Ba4Ir3RhSb4F4 (I-42m)

This crystal was modelled from BaRhSbF (P4/nmm) by replacing 75% of the Rh by Ir in an ordered pattern.

Structure relaxed by r2SCAN in the program VASP. Relaxed separately: PBEsol (VASP) and the machine-learned potential PET-MAD-S 1.6.

Computing times, on virtual CPUs of a shared Intel Xeon server
Method | k-points | One run
r2SCAN (VASP) | 6×6×6 | not given
r2SCAN (GPAW) | 6×6×6 | 29 min on 8 CPUs
PBEsol (VASP) | 6×6×6 | not given
PET-MAD-S 1.6 | n/a | under 1 s on 1 CPU
PBEsol+DMFT (w2dynamics) | 6×6×6 | not given
One run is the wall time to compute the 16-atom cell from scratch, at fixed geometry with those k-points, plus any analysis of its bands, orbitals and charges, which differs between methods. DMFT's k-points and times are for primitive cells, which can have fewer atoms, and one run covers its bands and all the iterations of its loop.

The density of states is a broadened average over interpolated bands, and can be 20% or more from the value at the Fermi level itself.

Formation energy (eV/atom): r2SCAN gives −1.994, PBEsol gives −1.800, PET-MAD-S 1.6 gives −1.989
Volume per atom (Å³): r2SCAN gives 22.65, PBEsol gives 21.90, PET-MAD-S 1.6 gives 22.75
Bulk modulus (GPa): PET-MAD-S 1.6 gives 57
Density of states within 0.4 eV of E_F (states/eV per atom): r2SCAN gives 0.46, PBEsol gives 0.45

It has no band gap in r2SCAN, and the states at the Fermi level are mainly Ir d and Rh d. Dynamical mean-field theory (PBEsol+DMFT in w2dynamics; U = 4.5 eV and J = 0.67 eV on Rh d; a static U of 12 eV on F p and 2 eV on Sb p) describes the paramagnet at 600 K. Such results depend on U and J, and some true Mott insulators stay metals. The paramagnet is a Fermi liquid. It has a mass enhancement of 1.0 and no large unscreened d moment.

At 0 K, PET-MAD-S 1.6 finds no imaginary vibration in a supercell of 64 atoms.

Tetragonal, I-42m (No. 121), with a = 6.133 Å, c = 19.268 Å
F 4d (0, 1/2, 1/4), 4e (0, 0, 0.2506)
Ir 4c (0, 1/2, 0), 2a (0, 0, 0)
Rh 2b (0, 0, 1/2)
Sb 8i (0.250, 0.250, 0.4240)
Ba 8i (0.249, 0.249, 0.1715)